Computed properties of VCoNi2Si5 (Imm2)

The starting structure is that of NiSi2 (Fm-3m), with 1/3 of the Ni replaced by Co and 1/6 of the Si replaced by V in one ordered arrangement.

We optimised the atoms and lattice with plane-wave r2SCAN in our DFT code, keeping the symmetry. We then ran the hybrid HSE06 (VASP) on the result. For comparison we relaxed it with PBEsol (our DFT code) and the machine-learned potential PET-OMat-S.

Computing times, on virtual CPUs of a shared AMD EPYC server
Method | k-points | One run
r2SCAN (our DFT code) | 9×9×9 | 2.5 min on 1 CPU
r2SCAN (VASP) | 9×9×9 | not given
PBEsol (our DFT code) | 9×9×9 | 82 s on 1 CPU
r2SCAN+rVV10 (our DFT code) | 9×9×9 | 80 s on 1 CPU
HSE06 (VASP) | 8×8×8 | not given
PET-OMat-S | n/a | under 1 s on 1 CPU
One run is the wall time to compute the 9-atom cell from scratch, at fixed geometry with those k-points, plus any analysis of its bands, orbitals and charges, which differs between methods. HSE06 (VASP) takes its exact exchange from every second k-point along each axis.

The properties listed below are for a state with no moment on Co or Ni. HSE06 tends to make a metal's bands too wide and its moments too large, so a GGA is often nearer to measurement. The density of states is a broadened average over interpolated bands, and can be 20% or more from the value at the Fermi level itself.

{"space_group": "Imm2 (No. 44)", "abc_angstrom": [3.788, 3.796, 16.204], "angles": [90, 90, 90], "sites": [["Si", "2b", 0, 0.5, 0.0828], ["Si", "2b", 0, 0.5, 0.2525], ["Si", "2b", 0.5, 0, 0.249], ["Si", "2b", 0.5, 0, 0.416], ["Si", "2b", 0, 0.5, 0.418], ["V", "2b", 0.5, 0, 0.0806], ["Co", "2a", 0, 0, 0.0005], ["Ni", "2a", 0, 0, 0.6679], ["Ni", "2a", 0, 0, 0.3327]]}

Property | r2SCAN | HSE06 | PBEsol | PET-OMat-S
Formation energy (eV/atom) | −0.411 | n/a | −0.499 | −0.404
Volume per atom (Å³) | 12.94 | n/a | 12.90 | 13.25
Bulk modulus (GPa) | n/a | n/a | 181 | 154
Density of states at E_F (states/eV per atom) | 0.31 | 0.15 | 0.36 | n/a
Shear modulus (GPa) | n/a | n/a | 82 | 56
Debye temperature from elasticity (K) | n/a | n/a | 559 | 465
Highest phonon at Γ (cm⁻¹) | n/a | n/a | 419 | 376

It has no band gap in r2SCAN. It has none in HSE06 either.

At 0 K, PBEsol finds no imaginary vibration at the zone centre.